Computed properties of B7NP6 (I-4m2)

The starting structure is that of BP (F-43m), with 1/7 of the P replaced by N in one ordered arrangement.

We optimised the atoms and lattice with plane-wave r2SCAN in our DFT code, keeping the symmetry. We then ran G0W0@r2SCAN (VASP) on the result. For comparison we relaxed it with PBEsol (our DFT code).

Computing times, on virtual CPUs of a shared Intel Xeon server
Method | k-points | One run
r2SCAN (our DFT code) | 10×10×10 | 2.4 min on 1 CPU
r2SCAN (VASP) | 10×10×10 | not given
PBEsol (our DFT code) | 10×10×10 | 1.7 min on 1 CPU
r2SCAN+D3(BJ) (VASP) | 10×10×10 | not given
mTASK (VASP) | 10×10×10 | not given
DD-RSH-CAM (our DFT code) | 5×5×5 | 1.8 min on 2 CPUs
HSE06 (our DFT code) | 10×10×10 | 69 s on 16 CPUs
G0W0@r2SCAN (VASP) | 4×4×4 | not given
evGW@r2SCAN (VASP) | 3×3×3 | not given
One run is the wall time to compute the 14-atom cell from scratch, at fixed geometry with those k-points, plus any analysis of its bands, orbitals and charges, which differs between methods. One run of DD-RSH-CAM (our DFT code) leaves out the run for its permittivity.

The G0W0@r2SCAN gap is rough, as its basis and k-mesh aren't fully converged. The formation energy's elemental references include orthorhombic P.

Band gap (eV): r2SCAN gives 0.74, G0W0@r2SCAN gives 1.33, PBEsol gives 0.41
Formation energy (eV/atom): r2SCAN gives −0.387, PBEsol gives −0.366
Volume per atom (Å³): r2SCAN gives 10.82, PBEsol gives 10.69
Harmonic-mean electron mass (m_e): r2SCAN gives 0.336, PBEsol gives 0.321

In r2SCAN the gap is direct; the valence edge is mainly B p and P p; the conduction edge is mainly B p. evGW@r2SCAN tends to overestimate gaps. The self-consistent evGW@r2SCAN in the program VASP gives a band gap of 1.46 eV. The tight-binding model GFN1-xTB disagrees on the band gap, giving 2.09 eV.

At 0 K, the machine-learned potential PET-OMat-S finds it unstable against strain.

The crystal is tetragonal (I-4m2). Its primitive cell in extended XYZ format, in Å:
14
Lattice="0 -3.1325 0 -3.1325 0 0 1.5662 -1.5662 -15.4325" pbc="T T T"
B 0 -3.132 -4.579
B -1.566 -1.566 -6.862
B 0 -3.132 -8.57
B -1.566 -1.566 -10.854
B 0 -3.132 -13.143
B 0 0 0
B -1.566 -1.566 -2.29
N 0 -1.566 -7.716
P -1.566 -3.132 -9.714
P 0 -1.566 -11.998
P -1.566 -3.132 -14.288
P -1.566 -3.132 -1.145
P 0 -1.566 -3.434
P -1.566 -3.132 -5.718